Relaxed structures: LaVO4

Hydrostatic pressure was applied to LaVO4. The atoms and the lattice relaxed at each pressure.

LaVO4 (I41/amd), relaxed in mBEEF (VASP):
{"group": "I4_1/amd", "origin": 2, "cell": {"a": 7.478, "c": 6.534}, "sites": [["La", "4b", 0, 0.25, 0.375], ["O", "16h", 0, 0.0733, 0.7086], ["V", "4a", 0, 0.25, 0.875]]}

LaVO4 (I41/amd), relaxed in TPSS (VASP):
{"group": "I4_1/amd", "origin": 2, "cell": {"a": 7.52, "c": 6.562}, "sites": [["La", "4b", 0, 0.25, 0.375], ["O", "16h", 0, 0.0723, 0.7062], ["V", "4a", 0, 0.25, 0.875]]}

LaVO4 (I41/amd), at 1.5 GPa, relaxed in r2SCAN (our DFT code):
{"group": "I4_1/amd", "origin": 2, "cell": {"a": 7.427, "c": 6.53}, "sites": [["La", "4b", 0, 0.25, 0.375], ["O", "16h", 0, 0.0724, 0.7088], ["V", "4a", 0, 0.25, 0.875]]}

LaVO4 (I41/amd), at 1.5 GPa, relaxed in PBEsol (our DFT code):
{"group": "I4_1/amd", "origin": 2, "cell": {"a": 7.391, "c": 6.475}, "sites": [["La", "4b", 0, 0.25, 0.375], ["O", "16h", 0, 0.0718, 0.707], ["V", "4a", 0, 0.25, 0.875]]}

LaVO4 (I41/amd), at 1.5 GPa, relaxed in LDA (Quantum ESPRESSO):
{"group": "I4_1/amd", "origin": 2, "cell": {"a": 7.324, "c": 6.436}, "sites": [["La", "4b", 0, 0.25, 0.375], ["O", "16h", 0, 0.0712, 0.7066], ["V", "4a", 0, 0.25, 0.875]]}

LaVO4 (I41/amd), at 1.5 GPa, relaxed in mBEEF (VASP):
{"group": "I4_1/amd", "origin": 2, "cell": {"a": 7.438, "c": 6.517}, "sites": [["La", "4b", 0, 0.25, 0.375], ["O", "16h", 0, 0.0725, 0.7087], ["V", "4a", 0, 0.25, 0.875]]}

LaVO4 (I41/amd), at 1.5 GPa, relaxed in TPSS (VASP):
{"group": "I4_1/amd", "origin": 2, "cell": {"a": 7.477, "c": 6.548}, "sites": [["La", "4b", 0, 0.25, 0.375], ["O", "16h", 0, 0.0715, 0.7062], ["V", "4a", 0, 0.25, 0.875]]}

LaVO4 (I41/amd), at 1.5 GPa, relaxed in HSE06 (VASP):
{"group": "I4_1/amd", "origin": 2, "cell": {"a": 7.42, "c": 6.505}, "sites": [["La", "4b", 0, 0.25, 0.375], ["O", "16h", 0, 0.0731, 0.7088], ["V", "4a", 0, 0.25, 0.875]]}

LaVO4 (I41/amd), at 3 GPa, relaxed in r2SCAN (our DFT code):
{"group": "I4_1/amd", "origin": 2, "cell": {"a": 7.39, "c": 6.516}, "sites": [["La", "4b", 0, 0.25, 0.375], ["O", "16h", 0, 0.0717, 0.7088], ["V", "4a", 0, 0.25, 0.875]]}

LaVO4 (I41/amd), at 3 GPa, relaxed in PBEsol (our DFT code):
{"group": "I4_1/amd", "origin": 2, "cell": {"a": 7.355, "c": 6.461}, "sites": [["La", "4b", 0, 0.25, 0.375], ["O", "16h", 0, 0.0712, 0.707], ["V", "4a", 0, 0.25, 0.875]]}

LaVO4 (I41/amd), at 3 GPa, relaxed in LDA (Quantum ESPRESSO):
{"group": "I4_1/amd", "origin": 2, "cell": {"a": 7.292, "c": 6.422}, "sites": [["La", "4b", 0, 0.25, 0.375], ["O", "16h", 0, 0.0707, 0.7065], ["V", "4a", 0, 0.25, 0.875]]}

LaVO4 (I41/amd), at 3 GPa, relaxed in mBEEF (VASP):
{"group": "I4_1/amd", "origin": 2, "cell": {"a": 7.402, "c": 6.501}, "sites": [["La", "4b", 0, 0.25, 0.375], ["O", "16h", 0, 0.0718, 0.7087], ["V", "4a", 0, 0.25, 0.875]]}

LaVO4 (I41/amd), at 3 GPa, relaxed in TPSS (VASP):
{"group": "I4_1/amd", "origin": 2, "cell": {"a": 7.437, "c": 6.534}, "sites": [["La", "4b", 0, 0.25, 0.375], ["O", "16h", 0, 0.0708, 0.7062], ["V", "4a", 0, 0.25, 0.875]]}

LaVO4 (I41/amd), at 3 GPa, relaxed in HSE06 (VASP):
{"group": "I4_1/amd", "origin": 2, "cell": {"a": 7.382, "c": 6.492}, "sites": [["La", "4b", 0, 0.25, 0.375], ["O", "16h", 0, 0.0724, 0.7088], ["V", "4a", 0, 0.25, 0.875]]}

LaVO4 (I41/amd), at 4.5 GPa, relaxed in r2SCAN (our DFT code):
{"group": "I4_1/amd", "origin": 2, "cell": {"a": 7.356, "c": 6.502}, "sites": [["La", "4b", 0, 0.25, 0.375], ["O", "16h", 0, 0.0712, 0.7087], ["V", "4a", 0, 0.25, 0.875]]}

LaVO4 (I41/amd), at 4.5 GPa, relaxed in PBEsol (our DFT code):
{"group": "I4_1/amd", "origin": 2, "cell": {"a": 7.321, "c": 6.447}, "sites": [["La", "4b", 0, 0.25, 0.375], ["O", "16h", 0, 0.0706, 0.7069], ["V", "4a", 0, 0.25, 0.875]]}

LaVO4 (I41/amd), at 4.5 GPa, relaxed in LDA (Quantum ESPRESSO):
{"group": "I4_1/amd", "origin": 2, "cell": {"a": 7.262, "c": 6.409}, "sites": [["La", "4b", 0, 0.25, 0.375], ["O", "16h", 0, 0.0702, 0.7064], ["V", "4a", 0, 0.25, 0.875]]}

LaVO4 (I41/amd), at 4.5 GPa, relaxed in mBEEF (VASP):
{"group": "I4_1/amd", "origin": 2, "cell": {"a": 7.367, "c": 6.486}, "sites": [["La", "4b", 0, 0.25, 0.375], ["O", "16h", 0, 0.0712, 0.7088], ["V", "4a", 0, 0.25, 0.875]]}

LaVO4 (I41/amd), at 4.5 GPa, relaxed in TPSS (VASP):
{"group": "I4_1/amd", "origin": 2, "cell": {"a": 7.401, "c": 6.519}, "sites": [["La", "4b", 0, 0.25, 0.375], ["O", "16h", 0, 0.0702, 0.7061], ["V", "4a", 0, 0.25, 0.875]]}

LaVO4 (I41/amd), at 4.5 GPa, relaxed in HSE06 (VASP):
{"group": "I4_1/amd", "origin": 2, "cell": {"a": 7.347, "c": 6.479}, "sites": [["La", "4b", 0, 0.25, 0.375], ["O", "16h", 0, 0.0718, 0.7088], ["V", "4a", 0, 0.25, 0.875]]}
